ZrTi3Se6Te2 (P3m1)

ZrTi3Se6Te2 was built from HfPt3Se6Te2 (P3m1; itself made from PtSe2 by substitution) by replacing Hf by Zr, then replacing Pt by Ti.

The geometry is from r2SCAN+rVV10 (VASP, 450 eV cutoff) under symmetry constraints. Single-point runs followed with the hybrid HSE06 (VASP). Values from rev-vdW-DF2 (VASP) follow a separate relaxation.

Computing times, on virtual CPUs of a shared Intel Xeon server
Method | k-points | One run
r2SCAN+rVV10 (VASP) | 9×9×2 | 4.5 min on 16 CPUs
rev-vdW-DF2 (VASP) | 9×9×2 | 4.9 min on 8 CPUs
MS-PBEl (VASP) | 9×9×2 | 7.6 min on 2 CPUs
HSE06 (VASP) | 8×8×2 | 18 min on 16 CPUs
One run is the wall time to compute the 12-atom cell from scratch, at fixed geometry with those k-points, plus any analysis of its bands, orbitals and charges, which differs between methods. HSE06 (VASP) takes its exact exchange from every second k-point along each axis.

HSE06 tends to make a metal's bands too wide and its moments too large, so a GGA is often nearer to measurement. The density of states is a broadened average over interpolated bands, and can be 20% or more from the value at the Fermi level itself.

Formation energy (eV/atom): r2SCAN+rVV10 gives −1.252, rev-vdW-DF2 gives −1.092
Volume per atom (Å³): r2SCAN+rVV10 gives 24.42, rev-vdW-DF2 gives 23.71
Density of states within 0.4 eV of E_F (states/eV per atom): r2SCAN+rVV10 gives 0.34, HSE06 gives 0.22, rev-vdW-DF2 gives 0.41

It has no band gap in r2SCAN+rVV10, and the states at the Fermi level are mainly Ti d. It has none in HSE06 either.

The crystal is trigonal (P3m1). Its primitive cell in extended XYZ format, in Å:
12
Lattice="3.673 0 0 -1.8365 3.1809 0 0 0 25.0777" pbc="T T T"
Se 1.836 1.06 4.562
Se 0 2.121 1.537
Se 0 2.121 7.809
Se 1.836 1.06 17.251
Se 0 2.121 14.232
Se 0 2.121 20.196
Te 1.836 1.06 11.029
Te 1.836 1.06 23.409
Zr 0 0 6.186
Ti 0 0 0.147
Ti 0 0 12.845
Ti 0 0 18.725